Orthorhombic V2MoSn from first principles

V2MoSn was modelled from V2MoSi (Ama2) by replacing Si by Sn.

Method
VASP relaxed the cell in r2SCAN, with PBE PAW potentials (V_sv, Mo_sv, Sn_d), a 500 eV cutoff, Gaussian smearing of 0.1 eV. That geometry also served for LDA (GPAW). A copy was also relaxed with PBEsol (VASP) and the machine-learned potential SevenNet-0.

Computing times, on virtual CPUs of a shared Intel Xeon server
Method | k-points | One run
r2SCAN (VASP) | 8×8×8 | not given
PBEsol (VASP) | 8×8×8 | not given
LDA (GPAW) | 8×8×8 | 5.3 min on 4 CPUs
SevenNet-0 | n/a | under 1 s on 1 CPU
One run is the wall time to compute the 8-atom cell from scratch, at fixed geometry with those k-points, plus any analysis of its bands, orbitals and charges, which differs between methods.

Optical values are for the mean permittivity over polarisations, from direct transitions, broadened by 0.1 eV or more, and lack excitons, local fields and phonons. They have a k-mesh of their own (12×12×12), which can leave them a few per cent off. Free electrons have Gaussian fillings of 0.2 eV here, and an assumed damping of 0.1 eV. In tests on known metals, the reflectance of orange or red light was typically 5 points off, but up to 30 in coloured ones such as copper and gold. In tests on known crystals, the index and extinction at 193 nm were typically 0.1 off, and at times 0.6. The density of states is a broadened average over interpolated bands, and can be 20% or more from the value at the Fermi level itself.

Structure
Orthorhombic, Ama2 (No. 40), with a = 4.976 Å, b = 7.025 Å, c = 7.105 Å
Sn 4b (1/4, 0.237, 0.749)
V 4a (0, 0, 0.007), 4b (1/4, 0.368, 0.117)
Mo 4b (1/4, 0.123, 0.371)

Stability
At 0 K, SevenNet-0 finds no imaginary vibration in a supercell of 64 atoms.

Properties
Property | Method and value
Formation energy (eV/atom) | r2SCAN gives −0.117, PBEsol gives −0.137, SevenNet-0 gives −0.082
Volume per atom (Å³) | r2SCAN gives 15.52, PBEsol gives 15.19, SevenNet-0 gives 15.77
Reflectance at 589 nm (%) | r2SCAN gives 61.8, PBEsol gives 61.7
Refractive index at 589 nm | r2SCAN gives 3.94, PBEsol gives 3.86
Extinction coefficient at 193 nm | r2SCAN gives 1.99, PBEsol gives 2.04
Bulk modulus (GPa) | SevenNet-0 gives 179
Density of states at E_F (states/eV per atom) | r2SCAN gives 0.54, PBEsol gives 0.64, LDA gives 0.69

It has no band gap in r2SCAN, and the states at the Fermi level are mainly V d.